Relaxed structures: Sc2O3

Films of Sc2O3 with (0001) faces were cut to different thicknesses. Each has the bulk's composition, and bare surfaces. The in-plane lattice was held at the bulk's, and all atoms relaxed.

The (0001) surface of Sc2O3 (P-3m1), 5.5 Å film, relaxed in PBE (Quantum ESPRESSO):
5
Lattice="3.3814 0 0 -1.6907 2.9284 0 0 0 16.9162" pbc="T T F"
O 0 1.952 6.394
Sc 1.691 0.976 7.05
O 0 0 8.458
Sc 0 1.952 9.866
O 1.691 0.976 10.523

The (0001) surface of Sc2O3 (P-3m1), 5.5 Å film, relaxed in r2SCAN (VASP):
5
Lattice="3.3765 0 0 -1.6883 2.9242 0 0 0 16.9162" pbc="T T F"
O 0 1.949 6.41
Sc 1.688 0.975 7.063
O 0 0 8.458
Sc 0 1.949 9.854
O 1.688 0.975 10.506

The (0001) surface of Sc2O3 (P-3m1), 11.1 Å film, relaxed in PBE (Quantum ESPRESSO):
10
Lattice="3.3814 0 0 -1.6907 2.9284 0 0 0 22.4662" pbc="T T F"
O 0 1.952 6.336
Sc 1.691 0.976 6.993
O 0 0 8.401
Sc 0 1.952 9.811
O 1.691 0.976 10.395
O 0 1.952 12.071
Sc 1.691 0.976 12.655
O 0 0 14.065
Sc 0 1.952 15.474
O 1.691 0.976 16.13
